Ta2TiCN2 (Pm)

Ta2TiCN2 was modelled from Ta2NbCN2 (Pm; itself made from TaN by substitution) by replacing Nb by Ti.

How was it computed?
PBE: plane-wave DFT, gave the structure
MACE-MPA-0: machine-learned potential, relaxed for itself

Computing times, on virtual CPUs of a shared Intel Xeon (Granite Rapids) server
Method | k-points | One run
PBE | 8×12×8 | 3.9 min on 1 CPU
MACE-MPA-0 | n/a | under 1 s on 1 CPU
One run is the wall time to compute the 6-atom cell from scratch, at fixed geometry with those k-points, plus any analysis of its bands, orbitals and charges, which differs between methods.

The density of states is a broadened average over interpolated bands, and can be 20% or more from the value at the Fermi level itself. The formation energy's elemental references include diamond-cubic C.

What does the calculation predict?
Property | PBE | MACE-MPA-0
Formation energy (eV/atom) | −0.892 | −0.839
Volume per atom (Å³) | 11.44 | 11.37
Bulk modulus (GPa) | n/a | 244
Density of states at E_F (states/eV per atom) | 0.37 | n/a

It has no band gap in PBE, and the states at the Fermi level are mainly Ta d and Ti d.

What is known of its stability?
At 0 K, MACE-MPA-0 finds no imaginary vibration in a supercell of 48 atoms.

Where are the atoms?
The crystal is monoclinic (Pm). Its primitive cell in fractional coordinates:
a, b, c = 5.101, 2.915, 5.27 Å; α, β, γ = 90°, 118.87°, 90°
C 0.399 0 0.9998
N 0.606 0 0.6024
N 0.0065 0 0.3982
Ti 0.3344 0.5 0.667
Ta 0.9863 0 0.9987
Ta 0.6679 0.5 0.3339